Tetragonal Ir4AuSn5 from first principles

Ir4AuSn5 was modelled from Co4AuGa5 (P4/mmm) by replacing Ga by Sn, then replacing Co by Ir.

Method
PBEsol: plane-wave DFT (GPAW), gave the structure
MACE-MPA-0: machine-learned potential, relaxed for itself

Computing times, on virtual CPUs of a shared Intel Xeon server
Method | k-points | One run
PBEsol (GPAW) | 11×11×2 | 1.7 min on 8 CPUs
r2SCAN (VASP) | 11×11×2 | not given
MACE-MPA-0 | n/a | under 1 s on 1 CPU
One run is the wall time to compute the 10-atom cell from scratch, at fixed geometry with those k-points, plus any analysis of its bands, orbitals and charges, which differs between methods.

A machine-learned potential finds that this structure, once disturbed, distorts and gains at least 121 meV per atom. The density of states is a broadened average over interpolated bands, and can be 20% or more from the value at the Fermi level itself.

Structure
The crystal is tetragonal, P4/mmm (No. 123), with a = 3.274 Å, c = 16.861 Å. Its sites are Ir 2g (0, 0, 0.2266), 2g (0, 0, 0.4090); Sn 1d (1/2, 1/2, 1/2), 2h (1/2, 1/2, 0.1176), 2h (1/2, 1/2, 0.3121); Au 1a (0, 0, 0).

Properties
Property | Method and value
Formation energy (eV/atom) | PBEsol gives 0.053, MACE-MPA-0 gives 0.079
Volume per atom (Å³) | PBEsol gives 18.07, MACE-MPA-0 gives 18.90
Density of states at E_F (states/eV per atom) | PBEsol gives 0.61

It has no band gap in PBEsol, and the states at the Fermi level are mainly Ir d. With 15×15×3 k-points in place of 11×11×2, PBEsol gives a density of states at E_F of 0.66 states/eV per atom.

Stability
At 0 K, MACE-MPA-0 finds it unstable, with imaginary vibration at the zone centre (down to 33i cm⁻¹). In PBEsol it is unstable against its elements.